Sc3Al2GaN6 (Pmm2)

This crystal was derived from ScInN2 (Pmm2; itself made from ScN by substitution) by replacing 66.7% of the In by Al in an ordered pattern, then replacing In by Ga.

Method
Structure relaxed by r2SCAN in the program VASP. Also run on that structure: the hybrid HSE06 (VASP). Relaxed separately: PBEsol (VASP).

Computing times, on virtual CPUs of a shared Intel Xeon server
Method | k-points | One run
r2SCAN (VASP) | 8×6×3 | 6 min on 1 CPU
PBEsol (VASP) | 8×6×3 | 2.1 min on 1 CPU
mBJ (VASP) | 8×6×3 | 26 min on 1 CPU
HSE06 (VASP) | 5×3×2 | 6 min on 6 CPUs
One run is the wall time to compute the 12-atom cell from scratch, at fixed geometry with those k-points, plus any analysis of its bands, orbitals and charges, which differs between methods.

Structure
The crystal is orthorhombic (Pmm2). Its primitive cell in POSCAR format:
Sc3Al2GaN6
1.0
3.0382 0 0
0 4.3984 0
0 0 9.0992
N Sc Al Ga
6 3 2 1
Direct
0 0.5 0.9884
0.5 0 0.1538
0 0.5 0.3435
0.5 0 0.503
0 0.5 0.6589
0.5 0 0.8492
0.5 0.5 0.1604
0 0 0.3356
0 0 0.6739
0 0 0.9983
0.5 0.5 0.5012
0.5 0.5 0.8339

Sc has 6 N at 2.15 to 2.25 Å; Al has 6 N at 2.04 to 2.20 Å; Ga has 6 N at 2.07 to 2.20 Å.

Properties
Band gap (eV): r2SCAN gives 1.34, HSE06 gives 2.08, PBEsol gives 0.84
Formation energy (eV/atom): r2SCAN gives −1.538, PBEsol gives −1.450
Volume per atom (Å³): r2SCAN gives 10.13, PBEsol gives 10.02
Harmonic-mean electron mass (m_e): r2SCAN gives 0.395, PBEsol gives 0.346
Harmonic-mean hole mass (m_e): r2SCAN gives 0.45, PBEsol gives 0.45

In r2SCAN the gap is direct; the valence edge is mainly N p; the conduction edge is mainly Sc d. mBJ in the program VASP disagrees on the harmonic-mean electron mass, giving 0.501 m_e.

Stability
At 0 K, the machine-learned potential MACE-MPA-0 finds it unstable, with imaginary vibration at the zone centre (down to 70i cm⁻¹).